Relaxed structures: ZrSnO4

In ZrSnO4, every Zr atom was replaced by Ti, Ge or W. Each began in the structure of ZrSnO4, and the atoms and the lattice relaxed within its symmetry.

TiSnO4 (P-4m2), unstable to distortion according to a learned potential, relaxed in PBE (VASP):
{"group": "P-4m2", "cell": {"a": 3.487, "c": 5.433}, "sites": [["O", "2g", 0, 0.5, 0.1842], ["O", "2g", 0, 0.5, 0.655], ["Sn", "1a", 0, 0, 0], ["Ti", "1c", 0.5, 0.5, 0.5]]}

GeSnO4 (P-4m2), held on the lattice of ZrSnO4, relaxed in PBE (VASP):
{"group": "P-4m2", "cell": {"a": 3.612, "c": 5.437}, "sites": [["Ge", "1c", 0.5, 0.5, 0.5], ["O", "2g", 0, 0.5, 0.1729], ["O", "2g", 0, 0.5, 0.6524], ["Sn", "1a", 0, 0, 0]]}
